Relaxed structures: HoAg2In

In HoAg2In, one In atom in 8 was replaced by Mg, Zn or Pb. All runs used one cell of 32 atoms, in which the atoms and the lattice relaxed.

HoAg2In (Fm-3m), spin-polarized, relaxed in PBEsol (our DFT code):
{"group": "Fm-3m", "cell": {"a": 6.902}, "sites": [["Ag", "8c", 0.25, 0.25, 0.25], ["Ho", "4a", 0, 0, 0], ["In", "4b", 0, 0, 0.5]]}

HoAg2In (Fm-3m), spin-polarized, relaxed in r2SCAN (VASP):
{"group": "Fm-3m", "cell": {"a": 6.984}, "sites": [["Ag", "8c", 0.25, 0.25, 0.25], ["Ho", "4a", 0, 0, 0], ["In", "4b", 0, 0, 0.5]]}

Mg substituting for In in HoAg2In (Fm-3m), 1 in 8, spin-polarized, relaxed in PBEsol (our DFT code):
{"group": "Fm-3m", "cell": {"a": 13.811}, "sites": [["Ag", "32f", 0.1229, 0.1229, 0.3771], ["Ag", "32f", 0.1254, 0.1254, 0.1254], ["Ho", "8c", 0.25, 0.25, 0.25], ["Ho", "24e", 0, 0, 0.2476], ["In", "4a", 0, 0, 0], ["In", "24d", 0, 0.25, 0.25], ["Mg", "4b", 0, 0, 0.5]]}
